Relaxed structures: YB6

In YB6, one B atom in 48 was replaced by N or P. All runs used one cell of 56 atoms, in which the atoms and the lattice relaxed.

N substituting for B in YB6 (Pm-3m), 1 in 48, relaxed in r2SCAN:
{"group": "P4mm", "cell": {"a": 8.229, "c": 8.101}, "sites": [["B", "1a", 0, 0, 0.4125], ["B", "1a", 0, 0, 0.6194], ["B", "1a", 0, 0, 0.9264], ["B", "1b", 0.5, 0.5, 0.0939], ["B", "1b", 0.5, 0.5, 0.3955], ["B", "1b", 0.5, 0.5, 0.5933], ["B", "1b", 0.5, 0.5, 0.8955], ["B", "2c", 0, 0.5, 0.096], ["B", "2c", 0, 0.5, 0.3969], ["B", "2c", 0, 0.5, 0.5971], ["B", "2c", 0, 0.5, 0.8978], ["B", "4e", 0, 0.1504, 0.7694], ["B", "4e", 0, 0.1505, 0.261], ["B", "4e", 0, 0.3478, 0.2445], ["B", "4e", 0, 0.3491, 0.7512], ["B", "4f", 0.1498, 0.5, 0.7472], ["B", "4f", 0.1503, 0.5, 0.2459], ["B", "4f", 0.348, 0.5, 0.7443], ["B", "4f", 0.3483, 0.5, 0.2448], ["N", "1a", 0, 0, 0.1188], ["Y", "4d", 0.2699, 0.2699, 0.4944], ["Y", "4d", 0.2774, 0.2774, 0.9897]]}

N substituting for B in YB6 (Pm-3m), 1 in 48, relaxed in PBEsol:
{"group": "P4mm", "cell": {"a": 8.204, "c": 8.073}, "sites": [["B", "1a", 0, 0, 0.4168], ["B", "1a", 0, 0, 0.6242], ["B", "1a", 0, 0, 0.9326], ["B", "1b", 0.5, 0.5, 0.0921], ["B", "1b", 0.5, 0.5, 0.3937], ["B", "1b", 0.5, 0.5, 0.5916], ["B", "1b", 0.5, 0.5, 0.8938], ["B", "2c", 0, 0.5, 0.0955], ["B", "2c", 0, 0.5, 0.3966], ["B", "2c", 0, 0.5, 0.5967], ["B", "2c", 0, 0.5, 0.8974], ["B", "4e", 0, 0.1503, 0.2637], ["B", "4e", 0, 0.1503, 0.7744], ["B", "4e", 0, 0.3476, 0.2443], ["B", "4e", 0, 0.3486, 0.7514], ["B", "4f", 0.1498, 0.5, 0.7467], ["B", "4f", 0.1503, 0.5, 0.2452], ["B", "4f", 0.3479, 0.5, 0.7428], ["B", "4f", 0.3482, 0.5, 0.243], ["N", "1a", 0, 0, 0.1243], ["Y", "4d", 0.2732, 0.2732, 0.4908], ["Y", "4d", 0.2787, 0.2787, 0.9874]]}

P substituting for B in YB6 (Pm-3m), 1 in 48, relaxed in r2SCAN:
56
Lattice="8.2687 0 0.0155 0 8.2392 0 0.0155 0 8.2443" pbc="T T T"
B 2.239 2.06 0.788
B 6.091 2.06 0.822
B 2.075 6.18 0.834
B 6.189 6.18 0.84
P 0.766 2.06 2.019
B 7.271 2.06 2.043
B 2.189 0.781 2.07
B 6.122 0.811 2.07
B 3.322 2.06 2.105
B 4.921 2.06 2.101
B 2.189 3.34 2.07
B 6.122 3.31 2.07
B 6.187 4.941 2.074
B 2.094 4.957 2.071
B 0.834 6.18 2.067
B 3.318 6.18 2.074
B 4.956 6.18 2.079
B 7.448 6.18 2.071
B 2.094 7.403 2.071
B 6.187 7.418 2.074
B 2.149 2.06 3.349
B 6.156 2.06 3.322
B 2.071 6.18 3.309
B 6.206 6.18 3.308
Y 4.251 4.245 4.275
Y 4.251 8.115 4.275
Y 8.196 4.323 4.396
Y 8.196 8.037 4.396
B 2.072 6.18 4.947
B 6.202 6.18 4.944
B 2.075 2.06 4.967
B 6.222 2.06 4.954
B 2.083 0.823 6.194
B 6.208 0.826 6.196
B 0.843 2.06 6.22
B 3.327 2.06 6.163
B 4.966 2.06 6.173
B 7.46 2.06 6.221
B 2.083 3.298 6.194
B 6.208 3.295 6.196
B 2.073 4.935 6.195
B 6.195 4.929 6.196
B 0.826 6.18 6.198
B 3.308 6.18 6.189
B 4.944 6.18 6.192
B 7.453 6.18 6.202
B 2.073 7.425 6.195
B 6.195 7.431 6.196
B 2.134 2.06 7.417
B 6.172 2.06 7.436
B 2.074 6.18 7.441
B 6.188 6.18 7.449
Y 8.145 4.341 8.044
Y 8.145 8.019 8.044
Y 4.235 4.233 8.096
Y 4.235 8.127 8.096

P substituting for B in YB6 (Pm-3m), 1 in 48, relaxed in PBEsol:
56
Lattice="8.239 0 0.0128 0 8.2179 0 0.0129 0 8.2223" pbc="T T T"
B 2.232 2.055 0.789
B 6.055 2.055 0.817
B 2.068 6.164 0.831
B 6.166 6.164 0.835
P 0.758 2.055 2.015
B 7.236 2.055 2.029
B 2.183 0.779 2.064
B 6.094 0.808 2.062
B 3.305 2.055 2.108
B 4.899 2.055 2.1
B 2.183 3.331 2.064
B 6.094 3.302 2.062
B 2.084 4.944 2.065
B 6.164 4.928 2.066
B 0.828 6.164 2.06
B 3.305 6.164 2.07
B 4.937 6.164 2.072
B 7.422 6.164 2.061
B 2.084 7.384 2.065
B 6.164 7.4 2.066
B 2.137 2.055 3.342
B 6.132 2.055 3.311
B 2.061 6.164 3.3
B 6.186 6.164 3.297
Y 4.238 4.258 4.272
Y 4.238 8.07 4.272
Y 8.172 4.327 4.4
Y 8.172 8.001 4.4
B 6.206 2.055 4.937
B 2.061 6.164 4.932
B 6.181 6.164 4.928
B 2.054 2.055 4.955
B 3.314 2.055 6.138
B 4.946 2.055 6.145
B 2.073 0.82 6.178
B 6.185 0.824 6.177
B 0.836 2.055 6.212
B 7.431 2.055 6.209
B 2.073 3.29 6.178
B 6.185 3.286 6.177
B 2.064 4.92 6.177
B 6.173 4.916 6.177
B 0.821 6.164 6.184
B 3.296 6.164 6.17
B 4.926 6.164 6.171
B 7.426 6.164 6.186
B 2.064 7.407 6.177
B 6.173 7.412 6.177
B 2.13 2.055 7.398
B 6.14 2.055 7.413
B 2.067 6.164 7.422
B 6.164 6.164 7.427
Y 4.218 4.244 8.049
Y 8.123 4.348 8.01
Y 8.123 7.98 8.01
Y 4.218 8.084 8.049
